Sn4Hg2S3Te3 (Pm)

This crystal was modelled from Sn4Ge2S3Te3 (Pm; itself made from Sn2GeTe3 by substitution) by replacing Ge by Hg.

VASP relaxed the cell in PBEsol, with PBE PAW potentials (S, Sn_d, Te, Hg), a 500 eV cutoff, Gaussian smearing of 0.02 eV. That geometry also served for the hybrid HSE06 (VASP) and r2SCAN (VASP).

Computing times, on virtual CPUs of a shared Intel Xeon server
Method | k-points | One run
PBEsol (VASP) | 4×6×3 | 3.6 min on 2 CPUs
r2SCAN (VASP) | 4×6×3 | 6.3 min on 2 CPUs
HSE06 (VASP) | 2×4×2 | 5.8 min on 16 CPUs
One run is the wall time to compute the 12-atom cell from scratch, at fixed geometry with those k-points, plus any analysis of its bands, orbitals and charges, which differs between methods. Semilocal runs correct the energies, forces and stresses of HSE06 (VASP) for a coarse k-mesh, and a single run's time leaves them out.

An atom moved by 1.2 Å as the cell relaxed, so its bonds may not be those that it was built with. The cell's proportions changed by 26% as it relaxed. Spin-orbit coupling is left out of the properties listed below, though the crystal holds Hg and Te. The formation energy's elemental references include the S8 molecule. The HSE06 k-mesh is coarse, which can put its gap about 0.1 eV off.

The crystal is monoclinic, Pm (No. 6), with a = 7.489 Å, b = 4.332 Å, c = 10.862 Å, β = 103.0°. Its sites are S 1b (0.706, 1/2, 0.6983), 1a (0.984, 0, 0.0134), 1a (0.208, 0, 0.7147); Hg 1a (0.120, 0, 0.4794), 1b (0.636, 1/2, 0.4626); Sn 1b (0.878, 1/2, 0.1428), 1a (0.579, 0, 0.8138), 1a (0.333, 0, 0.1542), 1b (0.071, 1/2, 0.8263); Te 1a (0.756, 0, 0.3328), 1b (0.254, 1/2, 0.3550), 1b (0.476, 1/2, 0.0066).

Property | Method and value
Band gap (eV) | PBEsol gives 0.32, HSE06 gives 0.78, r2SCAN gives 0.56
Formation energy (eV/atom) | PBEsol gives −0.267
Volume per atom (Å³) | PBEsol gives 28.60
Harmonic-mean electron mass (m_e) | PBEsol gives 0.146, r2SCAN gives 0.178

In PBEsol the gap is indirect; the valence edge is mainly Te p and Sn s. The machine-learned potential PET-MAD-S 1.6 has no result, as it relaxes the parent to another structure.